Relaxed structures: NiCd2Al

In NiCd2Al, every Ni atom was replaced by Cu, Ru or Pd. Each began in the structure of NiCd2Al, and the atoms and the lattice relaxed within its symmetry.

RuCd2Al (Pm), held on the lattice of NiCd2Al, relaxed in PBEsol (Quantum ESPRESSO):
{"group": "Pm", "cell": {"a": 6.816, "b": 2.948, "c": 6.835, "beta": 93.21}, "sites": [["Al", "1a", 0.5321, 0, 0.1765], ["Al", "1b", 0.5853, 0.5, 0.823], ["Cd", "1a", 0.0309, 0, 0.6671], ["Cd", "1b", 0.1875, 0.5, 0.0229], ["Cd", "1b", 0.31, 0.5, 0.4613], ["Cd", "1b", 0.8879, 0.5, 0.3211], ["Ru", "1a", 0.6357, 0, 0.5413], ["Ru", "1a", 0.8305, 0, 0.9868]]}
